Relaxed structures: AlPO4

One point defect at a time was put into strained AlPO4: O vacancy; P-on-Al antisite; P vacancy. The perfect cell has 48 atoms. Its lattice was held, and the atoms relaxed.

AlPO4 (I-4), under -1% of biaxial strain in the (001) plane, relaxed in PBEsol:
{"group": "I-4", "cell": {"a": 4.986, "c": 7.441}, "sites": [["Al", "2a", 0, 0, 0], ["O", "8g", 0.1038, 0.2692, 0.1326], ["P", "2c", 0, 0.5, 0.25]]}

A neutral O vacancy in AlPO4 (I-4), under -1% of biaxial strain in the (001) plane, 48-atom cell, relaxed in PBEsol:
47
Lattice="-9.9719 0 0 0 9.9719 0 4.986 -4.986 -7.4408" pbc="T T T"
Al 0.015 -0.013 -7.43
Al -4.859 -0.013 -7.279
O 0.474 -3.676 -6.475
O -4.541 -3.615 -6.544
O -4.413 1.471 -6.472
O -0.523 3.621 -6.489
O -5.559 3.715 -6.453
O -0.502 -1.349 -6.44
O 0.505 1.32 -6.417
O -4.981 -1.212 -6.014
P -0.035 -2.534 -5.586
P -0.02 2.493 -5.578
P -4.99 2.583 -5.588
P -4.703 -2.603 -5.372
O -1.245 -3.024 -4.771
O 1.127 -2.087 -4.686
O -6.127 2.011 -4.725
O -1.189 2.01 -4.706
O 1.129 3.022 -4.706
O -3.861 3.142 -4.703
O -5.996 -3.003 -4.596
Al -2.695 7.366 -3.873
Al 2.485 2.493 -3.737
Al -2.523 2.575 -3.727
Al -7.442 7.441 -3.73
O -2.38 -1.064 -3.107
O -6.979 -1.159 -2.754
O -8.018 1.134 -2.78
O -3.105 1.284 -2.706
O -6.965 3.806 -2.715
O -1.936 3.884 -2.734
O -7.976 6.111 -2.732
O -2.866 6.21 -2.567
P -2.623 -0.004 -2.022
P -7.509 -0.009 -1.891
P -7.457 4.972 -1.848
P -2.431 4.969 -1.769
O -1.339 0.303 -1.241
O -3.704 -0.515 -1.062
O -8.658 -0.525 -1.017
O -6.369 0.52 -1.008
O -3.637 4.442 -0.979
O -6.288 5.496 -1
O -8.588 4.475 -0.94
O -1.309 5.318 -0.783
Al -0.06 0.011 -0.082
Al -5.025 -0.017 -0.04

A neutral P-on-Al antisite in AlPO4 (I-4), under -1% of biaxial strain in the (001) plane, 48-atom cell, relaxed in PBEsol:
{"group": "I-4", "cell": {"a": 9.972, "c": 14.882}, "sites": [["Al", "2b", 0, 0, 0.5], ["Al", "4f", 0, 0.5, 0.5021], ["Al", "8g", 0.241, 0.2465, 0.2463], ["O", "8g", 0.048, 0.3671, 0.0666], ["O", "8g", 0.049, 0.866, 0.5675], ["O", "8g", 0.0496, 0.366, 0.5689], ["O", "8g", 0.0756, 0.8547, 0.0664], ["O", "8g", 0.1055, 0.1935, 0.1803], ["O", "8g", 0.111, 0.7052, 0.689], ["O", "8g", 0.1178, 0.686, 0.1886], ["O", "8g", 0.123, 0.198, 0.6823], ["P", "2a", 0, 0, 0], ["P", "8g", 0.0029, 0.2482, 0.6272], ["P", "8g", 0.01, 0.7445, 0.1259]]}

A neutral P vacancy in AlPO4 (I-4), under -1% of biaxial strain in the (001) plane, 48-atom cell, spin-polarized, relaxed in PBEsol:
47
Lattice="-9.9719 0 0 0 9.9719 0 4.986 -4.986 -7.4408" pbc="T T T"
Al -4.889 -0.191 -7.375
Al -5.047 5.022 -7.341
O -0.539 -1.321 -6.514
O -4.47 1.238 -6.463
O 0.48 1.334 -6.538
O -5.504 3.558 -6.496
O -0.569 3.626 -6.496
O 0.387 -3.666 -6.423
O -4.86 -1.648 -6.26
O -4.457 -3.709 -6.157
P -0.052 -2.451 -5.6
P -4.988 2.409 -5.613
P -0.017 2.477 -5.64
O -5.829 -2.765 -4.785
O 1.18 -1.969 -4.808
O -3.84 2.946 -4.752
O 1.162 2.99 -4.799
O -1.221 -2.845 -4.688
O -6.144 1.898 -4.742
O -1.14 1.958 -4.729
O -4.093 -1.629 -4.28
Al 2.588 -2.428 -3.87
Al -2.483 2.505 -3.751
Al 2.48 2.454 -3.785
Al -2.564 -2.396 -3.654
O -7.835 6.086 -3.011
O -8.058 1.14 -2.79
O -6.934 3.767 -2.779
O -1.976 3.898 -2.831
O -7.087 -1.18 -2.695
O -1.946 -1.052 -2.685
O -2.995 1.242 -2.669
O -2.8 6.251 -2.536
P -7.465 4.983 -2.009
P -7.548 0.024 -1.868
P -2.508 0.073 -1.805
P -2.482 4.934 -1.819
O -8.704 4.558 -1.208
O -3.762 4.42 -1.142
O -6.384 5.512 -1.058
O -3.681 -0.471 -0.98
O -6.363 0.542 -1.042
O -8.684 -0.395 -0.926
O -1.401 0.588 -0.865
O -1.419 5.138 -0.729
Al -5.032 4.986 -0.09
Al -5.055 0.005 -0.022
